Relaxed structures: ScCuO2

Superlattices of ScCuO2 and InCuO2 were built with (0001) interfaces. Each has n planes of Sc and then n of In, and n was varied. Each stands free: its atoms and lattice relaxed, so the two kinds of layer share one in-plane lattice. The two pure crystals are given unstrained, in the same structure.

ScCuO2 (P63/mmc), relaxed in PBEsol+U (Quantum ESPRESSO):
{"group": "P6_3/mmc", "cell": {"a": 3.202, "c": 11.4}, "sites": [["Cu", "2c", "1/3", "2/3", 0.25], ["O", "4f", "1/3", "2/3", 0.0888], ["Sc", "2a", 0, 0, 0]]}

ScCuO2 (P63/mmc), relaxed in SCAN+rVV10 (VASP):
{"group": "P6_3/mmc", "cell": {"a": 3.208, "c": 11.355}, "sites": [["Cu", "2c", "1/3", "2/3", 0.25], ["O", "4f", "1/3", "2/3", 0.0896], ["Sc", "2a", 0, 0, 0]]}

ScInCu2O4 (P-3m1), 1 + 1 superlattice, relaxed in PBEsol (VASP):
{"group": "P-3m1", "cell": {"a": 3.256, "c": 11.444}, "sites": [["Cu", "2d", "1/3", "2/3", 0.2551], ["In", "1a", 0, 0, 0], ["O", "2d", "1/3", "2/3", 0.0952], ["O", "2d", "1/3", "2/3", 0.4134], ["Sc", "1b", 0, 0, 0.5]]}

ScInCu2O4 (P-3m1), 1 + 1 superlattice, relaxed in PBEsol+U (Quantum ESPRESSO):
{"group": "P-3m1", "cell": {"a": 3.247, "c": 11.518}, "sites": [["Cu", "2d", "1/3", "2/3", 0.2546], ["In", "1a", 0, 0, 0], ["O", "2d", "1/3", "2/3", 0.0941], ["O", "2d", "1/3", "2/3", 0.4138], ["Sc", "1b", 0, 0, 0.5]]}

ScInCu2O4 (P-3m1), 1 + 1 superlattice, relaxed in SCAN+rVV10 (VASP):
{"group": "P-3m1", "cell": {"a": 3.25, "c": 11.468}, "sites": [["Cu", "2d", "1/3", "2/3", 0.2546], ["In", "1a", 0, 0, 0], ["O", "2d", "1/3", "2/3", 0.0947], ["O", "2d", "1/3", "2/3", 0.4128], ["Sc", "1b", 0, 0, 0.5]]}

ScInCu2O4 (P-6m2), 2 + 2 superlattice, relaxed in PBEsol (VASP):
{"group": "P-6m2", "cell": {"a": 3.256, "c": 22.888}, "sites": [["Cu", "1c", "1/3", "2/3", 0], ["Cu", "1d", "1/3", "2/3", 0.5], ["Cu", "2i", "2/3", "1/3", 0.255], ["In", "2g", 0, 0, 0.1274], ["O", "2h", "1/3", "2/3", 0.0799], ["O", "2h", "1/3", "2/3", 0.4207], ["O", "2i", "2/3", "1/3", 0.175], ["O", "2i", "2/3", "1/3", 0.3341], ["Sc", "2g", 0, 0, 0.3774]]}

InCuO2 (P63/mmc), relaxed in PBEsol+U (Quantum ESPRESSO):
{"group": "P6_3/mmc", "cell": {"a": 3.297, "c": 11.61}, "sites": [["Cu", "2c", "1/3", "2/3", 0.25], ["In", "2a", 0, 0, 0], ["O", "4f", "1/3", "2/3", 0.091]]}

InCuO2 (P63/mmc), relaxed in SCAN+rVV10 (VASP):
{"group": "P6_3/mmc", "cell": {"a": 3.295, "c": 11.555}, "sites": [["Cu", "2c", "1/3", "2/3", 0.25], ["In", "2a", 0, 0, 0], ["O", "4f", "1/3", "2/3", 0.0918]]}
